Relaxed structures: ZnIn2

A uniaxial stress strained ZnIn2 along [001]. Positive strain is tensile. The atoms and the rest of the lattice relaxed, so that the only stress is the imposed one.

ZnIn2 (I4/mcm), relaxed in PBE (GPAW):
{"group": "I4/mcm", "cell": {"a": 7.031, "c": 5.576}, "sites": [["In", "8h", 0.1563, 0.3437, 0], ["Zn", "4a", 0, 0, 0.25]]}

ZnIn2 (I4/mcm), +0.8% uniaxial strain along [001], relaxed in PBE (GPAW):
{"group": "I4/mcm", "cell": {"a": 7.016, "c": 5.621}, "sites": [["In", "8h", 0.1565, 0.3435, 0], ["Zn", "4a", 0, 0, 0.25]]}

ZnIn2 (I4/mcm), +1.6% uniaxial strain along [001], relaxed in PBE (GPAW):
{"group": "I4/mcm", "cell": {"a": 7.002, "c": 5.666}, "sites": [["In", "8h", 0.1568, 0.3432, 0], ["Zn", "4a", 0, 0, 0.25]]}

ZnIn2 (I4/mcm), +2.4% uniaxial strain along [001], relaxed in PBE (GPAW):
{"group": "I4/mcm", "cell": {"a": 6.986, "c": 5.71}, "sites": [["In", "8h", 0.1571, 0.3429, 0.5], ["Zn", "4a", 0, 0, 0.25]]}

ZnIn2 (I4/mcm), +2.4% uniaxial strain along [001], other dimensions held, relaxed in PBE (GPAW):
{"group": "I4/mcm", "cell": {"a": 7.03, "c": 5.71}, "sites": [["In", "8h", 0.1569, 0.3431, 0], ["Zn", "4a", 0, 0, 0.25]]}
